Lu3In3Se2S4 (P1)

This crystal was built from YInSe2 (R3m) by replacing 66.7% of the Se by S in an ordered pattern, then replacing Y by Lu.

How was it computed?
We optimised the atoms and lattice with plane-wave PBEsol in our DFT code. We then ran the hybrid HSE06 (VASP) on the result. For comparison we relaxed it with the machine-learned potential PET-OMAD-S.

Computing times, on virtual CPUs of a shared AMD EPYC server
Method | k-points | One run
PBEsol (our DFT code) | 4×4×3 | 1.8 min on 1 CPU
PBE0 (VASP) | 2×2×2 | not given
HSE06 (VASP) | 2×2×2 | not given
PET-OMAD-S | n/a | under 1 s on 1 CPU
One run is the wall time to compute the 12-atom cell from scratch, at fixed geometry with those k-points, plus any analysis of its bands, orbitals and charges, which differs between methods.

The formation energy's elemental references include the S8 molecule.

Where are the atoms?
The crystal is triclinic (P1). Its primitive cell in extended XYZ format, in Å:
12
Lattice="-5.7823 -3.3358 0.0157 5.7868 -3.344 0.0256 1.9327 1.0662 7.6235" pbc="T T T"
S 1.892 -1.143 6.206
S -1.937 -1.182 6.136
S -0.033 -4.437 1.534
S 1.94 -1.15 1.439
Se 0.021 -4.534 6.014
Se 3.827 -4.432 1.688
Lu -5.738 -3.33 0.068
Lu 3.782 -2.298 7.606
Lu -0.012 -2.274 7.631
In -3.746 -2.401 4.03
In 3.794 -2.067 3.603
In 0.121 -2.224 3.723

What does the calculation predict?
Property | PBEsol | HSE06 | PET-OMAD-S
Band gap (eV) | 0.55 | 1.20 | n/a
Formation energy (eV/atom) | −1.326 | n/a | −1.230
Volume per atom (Å³) | 24.56 | n/a | 24.33
Bulk modulus (GPa) | 32 | n/a | 36

In PBEsol the gap is indirect; the valence edge is mainly S p and Se p; the conduction edge is mainly Lu d and In p. PBE0 typically makes a semiconductor's gap 0.5 eV too wide. The hybrid PBE0 in the program VASP disagrees on the band gap, giving 1.82 eV. r2SCAN in the program VASP has no result, as its relaxation didn't settle in 14 steps. The hybrid HSE06 in our DFT code has no result, as its relaxation didn't settle in 14 steps.

What is known of its stability?
At 0 K, PBEsol finds no imaginary vibration at the zone centre.